Mg2B2C (C2/m)

This crystal was modelled from Mg2C3 (C2/m) by replacing 66.7% of the C by B in an ordered pattern.

Method
PBEsol: plane-wave DFT (our DFT code), gave the structure
r2SCAN: meta-GGA DFT (VASP), relaxed for itself

Computing times, on virtual CPUs of a shared AMD EPYC server
Method | k-points | One run
PBEsol (our DFT code) | 11×11×7 | 34 s on 1 CPU
r2SCAN (VASP) | 11×11×7 | not given
MS1 (VASP) | 11×11×7 | not given
HSEsol (our DFT code) | 10×10×7 | 38 s on 4 CPUs
HSE06 (our DFT code) | 10×10×7 | 34 s on 4 CPUs
RPA@r2SCAN (VASP) | n/a | not given
One run is the wall time to compute the 5-atom cell from scratch, at fixed geometry with those k-points, plus any analysis of its bands, orbitals and charges, which differs between methods. The RPA's time for a cell covers about twenty starts of its program, on the primitive cell and several k-meshes, which count as one run.

The cell's proportions changed by 29% as it relaxed. The formation energy's elemental references include diamond-cubic C. The density of states is a broadened average over interpolated bands, and can be 20% or more from the value at the Fermi level itself.

Structure
The crystal is monoclinic, C2/m (No. 12), with a = 4.784 Å, b = 4.787 Å, c = 6.139 Å, β = 111.3°. Its sites are C 2a (0, 0, 0); B 4i (0.131, 0, 0.247); Mg 4i (0.666, 0, 0.322).

Properties
Property | PBEsol | r2SCAN
Formation energy (eV/atom) | 0.384 | 0.278
Volume per atom (Å³) | 13.10 | 13.20
Bulk modulus (GPa) | 73 | 78
Density of states within 0.4 eV of E_F (states/eV per atom) | 0.15 | 0.14
Shear modulus (GPa) | 22 | 24
Debye temperature from elasticity (K) | 459 | 488

It has no band gap in PBEsol, and the states at the Fermi level are mainly B p. It has none in HSEsol either. The machine-learned potential MACE-MPA-0 has no result, as it relaxes the crystal to another structure.

Stability
At 0 K, PBEsol finds no imaginary vibration at the zone centre. MS1 in the program VASP and the hybrid HSE06 in our DFT code relax the crystal into a higher symmetry, or very nearly so. In PBEsol it is unstable against its elements. The RPA's numerical error is about 5 meV per atom in a crystal with a clear gap and 15 in one without, or at times three times that, so it doesn't resolve smaller differences. In RPA@r2SCAN (VASP), at the PBEsol geometry and so with some strain energy, this crystal's formation energy from the elements is 0.289 eV/atom.